Relaxed structures: TaN

Biaxial strain was applied to TaN in the (11-20) plane. Positive strain is tensile. The atoms and the rest of the lattice relaxed, so that the only stress is the imposed one.

TaN (P63/mmc), -0.5% biaxial strain in the (11-20) plane, relaxed in r2SCAN (VASP):
{"group": "Cmcm", "cell": {"a": 2.961, "b": 5.088, "c": 5.616}, "sites": [["N", "4a", 0, 0, 0], ["Ta", "4c", 0, 0.3337, 0.75]]}

TaN (P63/mmc), -0.5% biaxial strain in the (11-20) plane, relaxed in PBE (VASP):
{"group": "Cmcm", "cell": {"a": 2.979, "b": 5.117, "c": 5.609}, "sites": [["N", "4a", 0, 0, 0], ["Ta", "4c", 0, 0.3337, 0.75]]}

TaN (P63/mmc), -1% biaxial strain in the (11-20) plane, relaxed in r2SCAN (VASP):
{"group": "Cmcm", "cell": {"a": 2.971, "b": 5.062, "c": 5.588}, "sites": [["N", "4a", 0, 0, 0], ["Ta", "4c", 0, 0.3341, 0.75]]}

TaN (P63/mmc), -1% biaxial strain in the (11-20) plane, relaxed in PBE (VASP):
{"group": "Cmcm", "cell": {"a": 2.989, "b": 5.092, "c": 5.581}, "sites": [["N", "4a", 0, 0, 0], ["Ta", "4c", 0, 0.3343, 0.75]]}

TaN (P63/mmc), -1.5% biaxial strain in the (11-20) plane, relaxed in r2SCAN (VASP):
{"group": "Cmcm", "cell": {"a": 2.981, "b": 5.036, "c": 5.56}, "sites": [["N", "4a", 0, 0, 0], ["Ta", "4c", 0, 0.3346, 0.75]]}

TaN (P63/mmc), -1.5% biaxial strain in the (11-20) plane, relaxed in PBE (VASP):
{"group": "Cmcm", "cell": {"a": 2.999, "b": 5.066, "c": 5.553}, "sites": [["N", "4a", 0, 0, 0], ["Ta", "4c", 0, 0.3348, 0.75]]}

TaN (P63/mmc), -1.5% biaxial strain in the (11-20) plane, other dimensions held, relaxed in r2SCAN (VASP):
{"group": "Cmcm", "cell": {"a": 2.952, "b": 5.036, "c": 5.56}, "sites": [["N", "4a", 0, 0, 0], ["Ta", "4c", 0, 0.3342, 0.75]]}

TaN (P63/mmc), -1.5% biaxial strain in the (11-20) plane, other dimensions held, relaxed in PBE (VASP):
{"group": "Cmcm", "cell": {"a": 2.969, "b": 5.066, "c": 5.553}, "sites": [["N", "4a", 0, 0, 0], ["Ta", "4c", 0, 0.3343, 0.75]]}
